Orthorhombic EuS2 from first principles

This crystal was derived from LaSe2 (P4/nmm) by replacing La by Eu, then relaxing it anew from a structure of space group Immm, then replacing Se by S.

How was it computed?
Structure relaxed by PBEsol in the program VASP. Also run on that structure: r2SCAN (VASP). Relaxed separately: the machine-learned potential PET-OMat-S.

Computing times, on virtual CPUs of a shared Intel Xeon server
Method | k-points | One run
PBEsol (VASP) | 9×9×9 | 2.3 min on 16 CPUs
r2SCAN (VASP) | 9×9×9 | 26 min on 8 CPUs
HSE06 (VASP) | 5×5×5 | 67 min on 16 CPUs
PET-OMat-S | n/a | under 1 s on 1 CPU
One run is the wall time to compute the 6-atom cell from scratch, at fixed geometry with those k-points, plus any analysis of its bands, orbitals and charges, which differs between methods.

The formation energy's elemental references include the S8 molecule. PBEsol: Without U the 4f levels lie too near the Fermi level. r2SCAN: Without U the 4f levels lie too near the Fermi level. The density of states is a broadened average over interpolated bands, and can be 20% or more from the value at the Fermi level itself. The spins were started parallel, and another order may lie lower.

Where are the atoms?
Orthorhombic, Immm (No. 71), with a = 4.008 Å, b = 5.424 Å, c = 12.544 Å
S 4g (0, 0.308, 0), 4j (1/2, 0, 0.1976)
Eu 4i (0, 0, 0.3459)

What does the calculation predict?
Property | PBEsol | PET-OMat-S | r2SCAN
Formation energy (eV/atom) | −1.512 | −1.404 | n/a
Spin moment per atom (μB) | 2.00 | n/a | 2.00
Volume per atom (Å³) | 22.72 | 24.88 | n/a
Bulk modulus (GPa) | n/a | 35 | n/a
Density of states within 0.4 eV of E_F (states/eV per atom) | 1.48 | n/a | 1.10

It has no band gap in PBEsol, and the states at the Fermi level are mainly Eu f.

What is known of its stability?
At 0 K, PET-OMat-S finds no imaginary vibration in a supercell of 24 atoms.